Relaxed structures: NbW2MoS8

One point defect at a time was put into NbW2MoS8: S vacancy (site 3 of 4); W vacancy (site 1 of 2); Nb interstitial. The perfect cell has 24 atoms. Its lattice was held, and the atoms relaxed.

NbW2MoS8 (Pmm2), relaxed in r2SCAN+D3(BJ) (VASP):
{"group": "Pmm2", "cell": {"a": 3.213, "b": 12.2, "c": 5.567}, "sites": [["Mo", "1a", 0, 0, 0.8359], ["Nb", "1c", 0.5, 0, 0.3297], ["S", "2g", 0, 0.1289, 0.1625], ["S", "2g", 0, 0.3735, 0.8334], ["S", "2h", 0.5, 0.1264, 0.6711], ["S", "2h", 0.5, 0.3735, 0.3334], ["W", "1b", 0, 0.5, 0.1667], ["W", "1d", 0.5, 0.5, 0.6668]]}

A neutral S vacancy (site 3 of 4) in NbW2MoS8 (Pmm2), 24-atom cell, relaxed in r2SCAN+D3(BJ) (VASP):
23
Lattice="-6.4264 0 0 3.2132 0 5.5672 0 12.2001 0" pbc="T T T"
Mo -3.213 0.002 0.854
S -3.213 4.561 0.927
S 0 4.559 0.929
S -3.213 7.648 0.93
S 0 7.648 0.928
Mo 0 12.183 0.936
S -4.8 1.526 1.811
S -1.627 1.526 1.811
W -4.82 6.105 1.856
W -1.606 6.105 1.856
S -4.785 10.667 1.852
S -1.641 10.667 1.852
S -1.604 4.56 3.712
S 1.604 4.56 3.712
S -1.608 7.648 3.711
S 1.608 7.648 3.711
Nb -1.533 0.009 3.761
Nb 1.533 0.009 3.761
W -3.213 6.104 4.64
W 0 6.108 4.64
S -3.213 10.651 4.625
S -3.213 1.55 4.67
S 0 10.568 4.658

A neutral S vacancy (site 3 of 4) in NbW2MoS8 (Pmm2), 24-atom cell, relaxed in rev-vdW-DF2 (VASP):
23
Lattice="-6.422 0 0 3.211 0 5.5633 0 12.1902 0" pbc="T T T"
S -3.211 4.544 0.927
S 0 4.543 0.928
S -3.211 7.666 0.929
S 0 7.667 0.927
Mo -3.211 12.183 0.864
Mo 0 12.165 0.932
S -4.797 1.535 1.809
S -1.625 1.535 1.809
W -4.817 6.106 1.855
W -1.605 6.106 1.855
S -4.783 10.636 1.853
S -1.639 10.636 1.853
S -1.603 4.544 3.71
S 1.603 4.544 3.71
S -1.606 7.666 3.709
S 1.606 7.666 3.709
Nb -1.539 0.006 3.753
Nb 1.539 0.006 3.753
W -3.211 6.106 4.637
W 0 6.109 4.637
S -3.211 10.622 4.62
S -3.211 1.558 4.666
S 0 10.547 4.655

A neutral W vacancy (site 1 of 2) in NbW2MoS8 (Pmm2), 24-atom cell, relaxed in r2SCAN+D3(BJ) (VASP):
{"group": "Amm2", "cell": {"a": 12.2, "b": 6.426, "c": 11.134}, "sites": [["Mo", "4d", 0, 0.2499, 0.8333], ["Nb", "2a", 0, 0, 0.0868], ["Nb", "2a", 0, 0, 0.5861], ["S", "4c", 0.1263, 0, 0.9157], ["S", "4c", 0.1266, 0, 0.4158], ["S", "4c", 0.373, 0, 0.5861], ["S", "4c", 0.3777, 0, 0.0819], ["S", "8f", 0.129, 0.2498, 0.1701], ["S", "8f", 0.3729, 0.2435, 0.8297], ["W", "2b", 0.5, 0, 0.9064], ["W", "4e", 0.5, 0.2368, 0.6696]]}

A neutral W vacancy (site 1 of 2) in NbW2MoS8 (Pmm2), 24-atom cell, relaxed in rev-vdW-DF2 (VASP):
{"group": "Amm2", "cell": {"a": 12.19, "b": 6.422, "c": 11.127}, "sites": [["Mo", "4d", 0, 0.25, 0.3337], ["Nb", "2a", 0, 0, 0.0864], ["Nb", "2a", 0, 0, 0.586], ["S", "4c", 0.1279, 0, 0.9159], ["S", "4c", 0.128, 0, 0.4159], ["S", "4c", 0.3721, 0, 0.5851], ["S", "4c", 0.3756, 0, 0.0817], ["S", "8f", 0.1303, 0.2498, 0.1703], ["S", "8f", 0.372, 0.2447, 0.8299], ["W", "2b", 0.5, 0, 0.9081], ["W", "4e", 0.5, 0.2395, 0.6686]]}

A neutral Nb interstitial in NbW2MoS8 (Pmm2), 24-atom cell, relaxed in r2SCAN+D3(BJ) (VASP) (doubtful: the cells may differ in a second way, such as a distortion that only some of them made, so their differences needn't come from the stated change):
25
Lattice="-6.4264 0 0 3.2132 0 5.5672 0 12.2001 0" pbc="T T T"
W -3.233 5.909 0.002
W -0.02 5.931 0.011
S -4.843 1.527 0.9
S -1.624 1.527 0.9
S -4.854 10.631 0.928
S -1.613 10.631 0.928
S -3.233 4.386 1.86
S -0.02 4.371 1.854
S -3.233 7.488 1.866
S -0.02 7.485 1.854
W -1.614 5.93 2.777
W 1.574 5.93 2.777
Nb -1.649 12.197 2.792
Nb 1.609 12.197 2.792
S -3.233 1.582 3.75
S -0.02 1.566 3.739
S -3.233 10.586 3.731
S -0.02 10.619 3.696
S -1.628 4.391 4.637
S 1.588 4.391 4.637
S -1.629 7.488 4.633
S 1.589 7.488 4.633
Mo 3.193 12.167 5.545
Nb -0.02 9.087 5.558
Mo -0.02 12.19 5.56

A neutral Nb interstitial in NbW2MoS8 (Pmm2), 24-atom cell, relaxed in rev-vdW-DF2 (VASP) (doubtful: the cells may differ in a second way, such as a distortion that only some of them made, so their differences needn't come from the stated change):
25
Lattice="-6.422 0 0 3.211 0 5.5633 0 12.1902 0" pbc="T T T"
W -3.231 5.899 0.001
W -0.02 5.911 0.015
S -4.838 1.552 0.898
S -1.624 1.552 0.898
S -4.855 10.624 0.93
S -1.607 10.624 0.93
S -0.02 4.332 1.854
S -3.231 4.353 1.855
S -3.231 7.489 1.872
S -0.02 7.488 1.853
Nb -1.648 0.01 2.793
Nb 1.608 0.01 2.793
W -1.611 5.911 2.773
W 1.571 5.911 2.773
S -3.231 1.611 3.746
S -0.02 1.591 3.738
S -3.231 10.571 3.728
S -0.02 10.61 3.688
S -1.625 4.357 4.636
S 1.585 4.357 4.636
S -1.637 7.486 4.626
S 1.597 7.486 4.626
Mo 3.191 12.172 5.537
Nb -0.02 9.078 5.556
Mo -0.02 12.189 5.554
